Relaxed structures: Re3Pt12Cu

Shear strain was applied to Re3Pt12Cu between [001] and [100]. The strain is the decrease of the right angle between them, in hundredths of a radian. Only the atoms relaxed in the strained cells.

Re3Pt12Cu (P4/mmm), +1.5% shear strain between [001] and [100], relaxed in r2SCAN (our DFT code):
{"group": "P2/m", "cell": {"a": 3.903, "b": 3.903, "c": 15.651, "beta": 90.86}, "sites": [["Cu", "1c", 0, 0, 0.5], ["Pt", "1e", 0.5, 0.5, 0], ["Pt", "1h", 0.5, 0.5, 0.5], ["Pt", "2m", 0.4965, 0, 0.6248], ["Pt", "2m", 0.4987, 0, 0.8744], ["Pt", "2n", 0.0004, 0.5, 0.1256], ["Pt", "2n", 0.0028, 0.5, 0.3751], ["Pt", "2n", 0.4992, 0.5, 0.7491], ["Re", "1a", 0, 0, 0], ["Re", "2m", 0.0007, 0, 0.7438]]}

Re3Pt12Cu (P4/mmm), +1.5% shear strain between [001] and [100], relaxed in PBEsol (VASP):
{"group": "P2/m", "cell": {"a": 3.885, "b": 3.885, "c": 15.548, "beta": 90.86}, "sites": [["Cu", "1c", 0, 0, 0.5], ["Pt", "1e", 0.5, 0.5, 0], ["Pt", "1h", 0.5, 0.5, 0.5], ["Pt", "2m", 0.4968, 0, 0.6245], ["Pt", "2m", 0.4991, 0, 0.8741], ["Pt", "2n", 0.0002, 0.5, 0.1259], ["Pt", "2n", 0.0026, 0.5, 0.3755], ["Pt", "2n", 0.4991, 0.5, 0.7489], ["Re", "1a", 0, 0, 0], ["Re", "2m", 0.0002, 0, 0.7444]]}

Re3Pt12Cu (P4/mmm), +1.5% shear strain between [001] and [100], relaxed in HSE06 (our DFT code):
{"group": "P2/m", "cell": {"a": 3.879, "b": 3.879, "c": 15.713, "beta": 90.86}, "sites": [["Cu", "1c", 0, 0, 0.5], ["Pt", "1e", 0.5, 0.5, 0], ["Pt", "1h", 0.5, 0.5, 0.5], ["Pt", "2m", 0.4968, 0, 0.6259], ["Pt", "2m", 0.4975, 0, 0.8751], ["Pt", "2n", 0.001, 0.5, 0.1248], ["Pt", "2n", 0.0027, 0.5, 0.3741], ["Pt", "2n", 0.4998, 0.5, 0.7491], ["Re", "1a", 0, 0, 0], ["Re", "2m", 0.0018, 0, 0.7428]]}

Re3Pt12Cu (P4/mmm), +3% shear strain between [001] and [100], relaxed in r2SCAN (our DFT code):
{"group": "P2/m", "cell": {"a": 3.903, "b": 3.903, "c": 15.652, "beta": 91.72}, "sites": [["Cu", "1c", 0, 0, 0.5], ["Pt", "1e", 0.5, 0.5, 0], ["Pt", "1h", 0.5, 0.5, 0.5], ["Pt", "2m", 0.493, 0, 0.6249], ["Pt", "2m", 0.4973, 0, 0.8744], ["Pt", "2n", 0.0008, 0.5, 0.1255], ["Pt", "2n", 0.0055, 0.5, 0.375], ["Pt", "2n", 0.4983, 0.5, 0.7492], ["Re", "1a", 0, 0, 0], ["Re", "2m", 0.0015, 0, 0.7438]]}

Re3Pt12Cu (P4/mmm), +3% shear strain between [001] and [100], relaxed in PBEsol (VASP):
{"group": "P2/m", "cell": {"a": 3.885, "b": 3.885, "c": 15.55, "beta": 91.72}, "sites": [["Cu", "1c", 0, 0, 0.5], ["Pt", "1e", 0.5, 0.5, 0], ["Pt", "1h", 0.5, 0.5, 0.5], ["Pt", "2m", 0.4933, 0, 0.6245], ["Pt", "2m", 0.4981, 0, 0.8742], ["Pt", "2n", 0.0006, 0.5, 0.1258], ["Pt", "2n", 0.0054, 0.5, 0.3753], ["Pt", "2n", 0.498, 0.5, 0.749], ["Re", "1a", 0, 0, 0], ["Re", "2m", 0.0003, 0, 0.7444]]}

Re3Pt12Cu (P4/mmm), +3% shear strain between [001] and [100], relaxed in HSE06 (our DFT code):
{"group": "P2/m", "cell": {"a": 3.879, "b": 3.879, "c": 15.714, "beta": 91.72}, "sites": [["Cu", "1c", 0, 0, 0.5], ["Pt", "1e", 0.5, 0.5, 0], ["Pt", "1h", 0.5, 0.5, 0.5], ["Pt", "2m", 0.4937, 0, 0.6259], ["Pt", "2m", 0.495, 0, 0.8752], ["Pt", "2n", 0.0019, 0.5, 0.1247], ["Pt", "2n", 0.0054, 0.5, 0.374], ["Pt", "2n", 0.4994, 0.5, 0.7492], ["Re", "1a", 0, 0, 0], ["Re", "2m", 0.0036, 0, 0.7428]]}

Re3Pt12Cu (P4/mmm), +4.5% shear strain between [001] and [100], relaxed in r2SCAN (our DFT code):
{"group": "P2/m", "cell": {"a": 3.904, "b": 3.903, "c": 15.655, "beta": 92.58}, "sites": [["Cu", "1c", 0, 0, 0.5], ["Pt", "1e", 0.5, 0.5, 0], ["Pt", "1h", 0.5, 0.5, 0.5], ["Pt", "2m", 0.4895, 0, 0.6249], ["Pt", "2m", 0.4958, 0, 0.8745], ["Pt", "2n", 0.0014, 0.5, 0.1254], ["Pt", "2n", 0.0084, 0.5, 0.3747], ["Pt", "2n", 0.4974, 0.5, 0.7493], ["Re", "1a", 0, 0, 0], ["Re", "2m", 0.0023, 0, 0.7437]]}

Re3Pt12Cu (P4/mmm), +4.5% shear strain between [001] and [100], relaxed in PBEsol (VASP):
{"group": "P2/m", "cell": {"a": 3.886, "b": 3.885, "c": 15.552, "beta": 92.58}, "sites": [["Cu", "1c", 0, 0, 0.5], ["Pt", "1e", 0.5, 0.5, 0], ["Pt", "1h", 0.5, 0.5, 0.5], ["Pt", "2m", 0.4903, 0, 0.6245], ["Pt", "2m", 0.4973, 0, 0.8742], ["Pt", "2n", 0.0008, 0.5, 0.1258], ["Pt", "2n", 0.0078, 0.5, 0.3751], ["Pt", "2n", 0.4974, 0.5, 0.7491], ["Re", "1a", 0, 0, 0], ["Re", "2m", 0.0009, 0, 0.7443]]}

Re3Pt12Cu (P4/mmm), +4.5% shear strain between [001] and [100], relaxed in HSE06 (our DFT code):
{"group": "P2/m", "cell": {"a": 3.88, "b": 3.879, "c": 15.716, "beta": 92.58}, "sites": [["Cu", "1c", 0, 0, 0.5], ["Pt", "1e", 0.5, 0.5, 0], ["Pt", "1h", 0.5, 0.5, 0.5], ["Pt", "2m", 0.4905, 0, 0.6259], ["Pt", "2m", 0.4924, 0, 0.8752], ["Pt", "2n", 0.003, 0.5, 0.1245], ["Pt", "2n", 0.0082, 0.5, 0.3737], ["Pt", "2n", 0.4989, 0.5, 0.7493], ["Re", "1a", 0, 0, 0], ["Re", "2m", 0.0054, 0, 0.7428]]}
